Crystal record: Cu4GaGe (Imma)

The starting structure is a calculated one from the Alexandria database (agm003733367).

How was it computed?
Structure relaxed by r2SCAN in our DFT code. Relaxed separately: PBEsol (our DFT code), the machine-learned potential PET-MAD-S 1.6 and the hybrid HSE06 (our DFT code).

Computing times, on virtual CPUs of a shared AMD EPYC server
Method | k-points | One run
r2SCAN (our DFT code) | 8×8×8 | 71 s on 2 CPUs
r2SCAN (VASP) | 8×8×8 | not given
PBEsol (our DFT code) | 8×8×8 | 53 s on 2 CPUs
r2SCAN+D3(BJ) (our DFT code) | 8×8×8 | 85 s on 1 CPU
HSE06 (our DFT code) | 8×8×8 | 60 s on 16 CPUs
PET-MAD-S 1.6 | n/a | under 1 s on 1 CPU
One run is the wall time to compute the 12-atom cell from scratch, at fixed geometry with those k-points, plus any analysis of its bands, orbitals and charges, which differs between methods.

HSE06 tends to make a metal's bands too wide and its moments too large, so a GGA is often nearer to measurement. The density of states is a broadened average over interpolated bands, and can be 20% or more from the value at the Fermi level itself.

What does the calculation predict?
Property | Method and value
Formation energy (eV/atom) | r2SCAN gives 0.001, PBEsol gives −0.050, PET-MAD-S 1.6 gives 0.003, HSE06 gives −0.050
Bulk modulus (GPa) | PBEsol gives 136, PET-MAD-S 1.6 gives 118
Density of states within 0.4 eV of E_F (states/eV per atom) | r2SCAN gives 0.22, PBEsol gives 0.23, HSE06 gives 0.18
Shear modulus (GPa) | PBEsol gives 55, PET-MAD-S 1.6 gives 42

What is known of its stability?
At 0 K, PBEsol finds no imaginary vibration at the zone centre, though PET-MAD-S 1.6 finds a vibration that is very soft or unstable.

Where are the atoms?
The crystal is orthorhombic (Imma). Its primitive cell in extended XYZ format, in Å:
12
Lattice="-4.2321 0 0 0 0 -4.6976 2.1161 -7.7662 -2.3488" pbc="T T T"
Cu -2.116 -6.406 -5.005
Cu 0 -1.361 -2.041
Cu -2.116 -1.361 -5.005
Cu 0 -6.406 -2.041
Cu -2.116 -5.193 -2.732
Cu 0 -2.574 -4.314
Cu -2.116 -2.574 -2.732
Cu 0 -5.193 -4.314
Ga -2.116 -3.883 -5.005
Ga 0 -3.883 -2.041
Ge 0 0 0
Ge -2.116 0 -2.349